Relaxed structures: BaPt2As

A uniaxial stress strained BaPt2As along [110]. Positive strain is tensile. The atoms and the rest of the lattice relaxed, so that the only stress is the imposed one.

BaPt2As (I-42d), relaxed in optB88-vdW (VASP):
{"group": "I-42d", "cell": {"a": 5.234, "c": 16.4}, "sites": [["As", "4b", 0, 0, 0.5], ["Ba", "4a", 0, 0, 0], ["Pt", "8d", 0.0264, 0.25, 0.625]]}

BaPt2As (I-42d), relaxed in r2SCAN+SOC (our DFT code):
{"group": "I-42d", "cell": {"a": 5.222, "c": 16.163}, "sites": [["As", "4b", 0, 0, 0.5], ["Ba", "4a", 0, 0, 0], ["Pt", "8d", 0.0184, 0.25, 0.625]]}

BaPt2As (I-42d), relaxed in LDA (SIESTA):
{"group": "I-42d", "cell": {"a": 5.093, "c": 16.246}, "sites": [["As", "4b", 0, 0, 0.5], ["Ba", "4a", 0, 0, 0], ["Pt", "8d", 0.031, 0.25, 0.625]]}

BaPt2As (I-42d), -1% uniaxial strain along [110], relaxed in r2SCAN (our DFT code):
{"group": "Fdd2", "cell": {"a": 7.322, "b": 7.45, "c": 16.182}, "sites": [["As", "8a", 0, 0, 0.5001], ["Ba", "8a", 0, 0, 0.9996], ["Pt", "16b", 0.116, 0.3663, 0.8751]]}

BaPt2As (I-42d), -1% uniaxial strain along [110], relaxed in PBEsol (our DFT code):
{"group": "Fdd2", "cell": {"a": 7.252, "b": 7.378, "c": 16.139}, "sites": [["As", "8a", 0, 0, 0.5001], ["Ba", "8a", 0, 0, 0.9996], ["Pt", "16b", 0.1124, 0.3628, 0.8751]]}

BaPt2As (I-42d), -1% uniaxial strain along [110], relaxed in r2SCAN+SOC (our DFT code):
{"group": "Fdd2", "cell": {"a": 7.311, "b": 7.437, "c": 16.176}, "sites": [["As", "8a", 0, 0, 0.5001], ["Ba", "8a", 0, 0, 0.9996], ["Pt", "16b", 0.1152, 0.3655, 0.8751]]}

BaPt2As (I-42d), -1% uniaxial strain along [110], relaxed in OFR2 (VASP):
{"group": "Fdd2", "cell": {"a": 7.246, "b": 7.373, "c": 16.194}, "sites": [["As", "8a", 0, 0, 0.5001], ["Ba", "8a", 0, 0, 0.9995], ["Pt", "16b", 0.1125, 0.3629, 0.8752]]}

BaPt2As (I-42d), -1% uniaxial strain along [110], relaxed in HISS (our DFT code):
{"group": "Fdd2", "cell": {"a": 7.338, "b": 7.466, "c": 16.072}, "sites": [["As", "8a", 0, 0, 0.5001], ["Ba", "8a", 0, 0, 0.9997], ["Pt", "16b", 0.1197, 0.3698, 0.8751]]}

BaPt2As (I-42d), -1% uniaxial strain along [110], relaxed in HSE06 (our DFT code):
{"group": "Fdd2", "cell": {"a": 7.336, "b": 7.464, "c": 16.153}, "sites": [["As", "8a", 0, 0, 0.5001], ["Ba", "8a", 0, 0, 0.9996], ["Pt", "16b", 0.1168, 0.367, 0.8751]]}

BaPt2As (I-42d), -1% uniaxial strain along [110], relaxed in LDA (SIESTA):
{"group": "Fdd2", "cell": {"a": 7.13, "b": 7.254, "c": 16.258}, "sites": [["As", "8a", 0, 0, 0.5002], ["Ba", "8a", 0, 0, 0.9993], ["Pt", "16b", 0.109, 0.3595, 0.8752]]}

BaPt2As (I-42d), -2% uniaxial strain along [110], relaxed in r2SCAN (our DFT code):
{"group": "Fdd2", "cell": {"a": 7.248, "b": 7.506, "c": 16.193}, "sites": [["As", "8a", 0, 0, 0.5002], ["Ba", "8a", 0, 0, 0.9992], ["Pt", "16b", 0.1154, 0.366, 0.8753]]}

BaPt2As (I-42d), -2% uniaxial strain along [110], relaxed in PBEsol (our DFT code):
{"group": "Fdd2", "cell": {"a": 7.179, "b": 7.431, "c": 16.152}, "sites": [["As", "8a", 0, 0, 0.5002], ["Ba", "8a", 0, 0, 0.9993], ["Pt", "16b", 0.1118, 0.3626, 0.8753]]}

BaPt2As (I-42d), -2% uniaxial strain along [110], relaxed in r2SCAN+SOC (our DFT code):
{"group": "Fdd2", "cell": {"a": 7.237, "b": 7.491, "c": 16.188}, "sites": [["As", "8a", 0, 0, 0.5003], ["Ba", "8a", 0, 0, 0.9991], ["Pt", "16b", 0.1147, 0.3654, 0.8753]]}

BaPt2As (I-42d), -2% uniaxial strain along [110], relaxed in OFR2 (VASP):
{"group": "Fdd2", "cell": {"a": 7.173, "b": 7.43, "c": 16.203}, "sites": [["As", "8a", 0, 0, 0.5003], ["Ba", "8a", 0, 0, 0.9989], ["Pt", "16b", 0.1119, 0.3628, 0.8754]]}

BaPt2As (I-42d), -2% uniaxial strain along [110], relaxed in HISS (our DFT code):
{"group": "Fdd2", "cell": {"a": 7.264, "b": 7.523, "c": 16.083}, "sites": [["As", "8a", 0, 0, 0.5002], ["Ba", "8a", 0, 0, 0.9994], ["Pt", "16b", 0.1193, 0.3696, 0.8752]]}

BaPt2As (I-42d), -2% uniaxial strain along [110], relaxed in HSE06 (our DFT code):
{"group": "Fdd2", "cell": {"a": 7.262, "b": 7.521, "c": 16.164}, "sites": [["As", "8a", 0, 0, 0.5002], ["Ba", "8a", 0, 0, 0.9992], ["Pt", "16b", 0.1162, 0.3668, 0.8753]]}

BaPt2As (I-42d), -2% uniaxial strain along [110], relaxed in LDA (SIESTA):
{"group": "Fdd2", "cell": {"a": 7.058, "b": 7.309, "c": 16.269}, "sites": [["As", "8a", 0, 0, 0.5005], ["Ba", "8a", 0, 0, 0.9984], ["Pt", "16b", 0.1084, 0.3595, 0.8755]]}

BaPt2As (I-42d), -3% uniaxial strain along [110], relaxed in r2SCAN (our DFT code):
{"group": "Fdd2", "cell": {"a": 7.174, "b": 7.564, "c": 16.203}, "sites": [["As", "8a", 0, 0, 0.5004], ["Ba", "8a", 0, 0, 0.9988], ["Pt", "16b", 0.115, 0.3659, 0.8754]]}

BaPt2As (I-42d), -3% uniaxial strain along [110], relaxed in PBEsol (our DFT code):
{"group": "Fdd2", "cell": {"a": 7.106, "b": 7.501, "c": 16.154}, "sites": [["As", "8a", 0, 0, 0.5004], ["Ba", "8a", 0, 0, 0.9987], ["Pt", "16b", 0.112, 0.3632, 0.8755]]}

BaPt2As (I-42d), -3% uniaxial strain along [110], relaxed in optB88-vdW (VASP):
{"group": "Fdd2", "cell": {"a": 7.178, "b": 7.574, "c": 16.433}, "sites": [["As", "8a", 0, 0, 0.5007], ["Ba", "8a", 0, 0, 0.9979], ["Pt", "16b", 0.1103, 0.3617, 0.8757]]}

BaPt2As (I-42d), -3% uniaxial strain along [110], relaxed in r2SCAN+SOC (our DFT code):
{"group": "Fdd2", "cell": {"a": 7.164, "b": 7.548, "c": 16.199}, "sites": [["As", "8a", 0, 0, 0.5004], ["Ba", "8a", 0, 0, 0.9986], ["Pt", "16b", 0.1143, 0.3653, 0.8755]]}

BaPt2As (I-42d), -3% uniaxial strain along [110], relaxed in OFR2 (VASP):
{"group": "Fdd2", "cell": {"a": 7.1, "b": 7.488, "c": 16.212}, "sites": [["As", "8a", 0, 0, 0.5006], ["Ba", "8a", 0, 0, 0.9982], ["Pt", "16b", 0.1115, 0.3628, 0.8756]]}

BaPt2As (I-42d), -3% uniaxial strain along [110], relaxed in HISS (our DFT code):
{"group": "Fdd2", "cell": {"a": 7.19, "b": 7.584, "c": 16.092}, "sites": [["As", "8a", 0, 0, 0.5002], ["Ba", "8a", 0, 0, 0.9992], ["Pt", "16b", 0.1188, 0.3694, 0.8753]]}

BaPt2As (I-42d), -3% uniaxial strain along [110], relaxed in HSE06 (our DFT code):
{"group": "Fdd2", "cell": {"a": 7.187, "b": 7.58, "c": 16.174}, "sites": [["As", "8a", 0, 0, 0.5004], ["Ba", "8a", 0, 0, 0.9988], ["Pt", "16b", 0.1157, 0.3666, 0.8754]]}

BaPt2As (I-42d), -3% uniaxial strain along [110], relaxed in LDA (SIESTA):
{"group": "Fdd2", "cell": {"a": 6.986, "b": 7.365, "c": 16.279}, "sites": [["As", "8a", 0, 0, 0.5008], ["Ba", "8a", 0, 0, 0.9975], ["Pt", "16b", 0.1078, 0.3595, 0.8758]]}

BaPt2As (I-42d), -3% uniaxial strain along [110], other dimensions held, relaxed in r2SCAN (our DFT code):
{"group": "Fdd2", "cell": {"a": 7.174, "b": 7.396, "c": 16.168}, "sites": [["As", "8a", 0, 0, 0.5003], ["Ba", "8a", 0, 0, 0.9991], ["Pt", "16b", 0.1121, 0.3628, 0.8753]]}

BaPt2As (I-42d), -3% uniaxial strain along [110], other dimensions held, relaxed in PBEsol (our DFT code):
{"group": "Fdd2", "cell": {"a": 7.106, "b": 7.326, "c": 16.126}, "sites": [["As", "8a", 0, 0, 0.5002], ["Ba", "8a", 0, 0, 0.9992], ["Pt", "16b", 0.1094, 0.3602, 0.8753]]}

BaPt2As (I-42d), -3% uniaxial strain along [110], other dimensions held, relaxed in r2SCAN+SOC (our DFT code):
{"group": "Fdd2", "cell": {"a": 7.164, "b": 7.385, "c": 16.162}, "sites": [["As", "8a", 0, 0, 0.5003], ["Ba", "8a", 0, 0, 0.999], ["Pt", "16b", 0.1118, 0.3625, 0.8753]]}

BaPt2As (I-42d), -3% uniaxial strain along [110], other dimensions held, relaxed in OFR2 (VASP):
{"group": "Fdd2", "cell": {"a": 7.1, "b": 7.319, "c": 16.182}, "sites": [["As", "8a", 0, 0, 0.5003], ["Ba", "8a", 0, 0, 0.9989], ["Pt", "16b", 0.109, 0.3599, 0.8754]]}

BaPt2As (I-42d), -3% uniaxial strain along [110], other dimensions held, relaxed in HISS (our DFT code):
{"group": "Fdd2", "cell": {"a": 7.19, "b": 7.412, "c": 16.057}, "sites": [["As", "8a", 0, 0, 0.5003], ["Ba", "8a", 0, 0, 0.9991], ["Pt", "16b", 0.1146, 0.3652, 0.8753]]}

BaPt2As (I-42d), -3% uniaxial strain along [110], other dimensions held, relaxed in HSE06 (our DFT code):
{"group": "Fdd2", "cell": {"a": 7.187, "b": 7.41, "c": 16.141}, "sites": [["As", "8a", 0, 0, 0.5003], ["Ba", "8a", 0, 0, 0.999], ["Pt", "16b", 0.1126, 0.3633, 0.8753]]}

BaPt2As (I-42d), -3% uniaxial strain along [110], other dimensions held, relaxed in LDA (SIESTA):
{"group": "Fdd2", "cell": {"a": 6.986, "b": 7.202, "c": 16.246}, "sites": [["As", "8a", 0, 0, 0.5004], ["Ba", "8a", 0, 0, 0.9987], ["Pt", "16b", 0.1056, 0.3567, 0.8754]]}
